Computed properties of LaAu2AgZn2 (P-3m1)

This crystal was built from SrAu2AgZn2 (P-3m1) by replacing Sr by La.

How was it computed?
Our DFT code relaxed the cell in r2SCAN, with our DFT code's soft PAW datasets, plane waves to 500 eV, Gaussian smearing of 0.1 eV. A copy was also relaxed with PBEsol (our DFT code).

Computing times, on virtual CPUs of a shared AMD EPYC server
Method | k-points | One run
r2SCAN (our DFT code) | 9×9×5 | 39 s on 1 CPU
PBEsol (our DFT code) | 9×9×5 | 28 s on 1 CPU
mBEEF (VASP) | 9×9×5 | not given
rSCAN (VASP) | 9×9×5 | not given
HSE06 (our DFT code) | 7×7×4 | 42 s on 4 CPUs
HSEsol (our DFT code) | 7×7×4 | 47 s on 4 CPUs
One run is the wall time to compute the 6-atom cell from scratch, at fixed geometry with those k-points, plus any analysis of its bands, orbitals and charges, which differs between methods.

The plasma energy is the unscreened one, from the bands' slopes on the Fermi surface, which was sampled on a fine grid of its own, and not on the k-mesh. It is not the plasmon's energy, which is shifted by transitions between bands. Among metals that have been measured, Drude fits to optical data mostly come within 10% of such values for simple and noble metals. They are up to about 40% lower for transition metals and their compounds, and lower still for strongly correlated ones. The mean over directions is a root mean square. Spin-orbit coupling can matter with Au: in tests on metals with 5d elements, it lowered the plasma energy by 5% typically and 17% at most. The resistivity is only the part that phonons cause in a perfect, ordered crystal, by the Boltzmann equation with harmonic phonons and no thermal expansion. In tests, half of 74 compounds measured 1.1 to 2 times r2SCAN's value, or 1.2 to 2.1 times PBEsol's, in part from their defects. A quarter measured more, carbides often several times as much, and a few about a third less than was computed. Spin-orbit coupling is left out, and can matter with Au: in tests with Ta, W, Re, Ir and Pt, leaving it out put the resistivity 4 to 36% low. The mean over directions is the inverse of the mean conductivity, and is near a polycrystal's value.

What does the calculation predict?
Property | r2SCAN | PBEsol
Formation energy (eV/atom) | −0.518 | −0.467
Volume per atom (Å³) | 20.11 | 19.47
Resistivity from phonons at 300 K (mean over directions), in μΩ cm | 27.2 | 24.9
Drude plasma energy (mean over directions), in eV | 5.17 | 5.22

It has no band gap in r2SCAN. It has none in HSE06 or HSEsol either.

What is known of its stability?
At 0 K, r2SCAN finds no imaginary vibration in a supercell of 192 atoms.

Where are the atoms?
The crystal is trigonal (P-3m1). Its primitive cell in POSCAR format:
LaAu2AgZn2
1.0
4.515 0 0
-2.2575 3.9101 0
0 0 6.8356
Zn La Ag Au
2 1 1 2
Direct
0.3333 0.6667 0.6767
0.6667 0.3333 0.3233
0 0 0
0 0 0.5
0.3333 0.6667 0.2773
0.6667 0.3333 0.7227